Relaxed structures: PdCu

In PdCu, one Cu atom in 16 was replaced by Zr or Rh. All runs used one cell of 32 atoms, in which the atoms and the lattice relaxed.

Zr substituting for Cu in PdCu (Pm-3m), 1 in 16, relaxed in r2SCAN (VASP):
{"group": "Fm-3m", "cell": {"a": 12.016}, "sites": [["Cu", "4a", 0, 0, 0], ["Cu", "8c", 0.25, 0.25, 0.25], ["Cu", "24d", 0, 0.25, 0.25], ["Cu", "24e", 0, 0, 0.2487], ["Pd", "32f", 0.1249, 0.1249, 0.1249], ["Pd", "32f", 0.1276, 0.1276, 0.3724], ["Zr", "4b", 0, 0, 0.5]]}

Zr substituting for Cu in PdCu (Pm-3m), 1 in 16, relaxed in PBEsol (VASP):
{"group": "Fm-3m", "cell": {"a": 11.931}, "sites": [["Cu", "4a", 0, 0, 0], ["Cu", "8c", 0.25, 0.25, 0.25], ["Cu", "24d", 0, 0.25, 0.25], ["Cu", "24e", 0, 0, 0.2491], ["Pd", "32f", 0.1248, 0.1248, 0.1248], ["Pd", "32f", 0.1278, 0.1278, 0.3722], ["Zr", "4b", 0, 0, 0.5]]}

Rh substituting for Cu in PdCu (Pm-3m), 1 in 16, relaxed in r2SCAN (VASP):
{"group": "Fm-3m", "cell": {"a": 11.963}, "sites": [["Cu", "4a", 0, 0, 0], ["Cu", "8c", 0.25, 0.25, 0.25], ["Cu", "24d", 0, 0.25, 0.25], ["Cu", "24e", 0, 0, 0.2513], ["Pd", "32f", 0.1249, 0.1249, 0.1249], ["Pd", "32f", 0.1268, 0.1268, 0.3732], ["Rh", "4b", 0, 0, 0.5]]}

Rh substituting for Cu in PdCu (Pm-3m), 1 in 16, relaxed in PBEsol (VASP):
{"group": "Fm-3m", "cell": {"a": 11.878}, "sites": [["Cu", "4a", 0, 0, 0], ["Cu", "8c", 0.25, 0.25, 0.25], ["Cu", "24d", 0, 0.25, 0.25], ["Cu", "24e", 0, 0, 0.2514], ["Pd", "32f", 0.1249, 0.1249, 0.1249], ["Pd", "32f", 0.1268, 0.1268, 0.3732], ["Rh", "4b", 0, 0, 0.5]]}
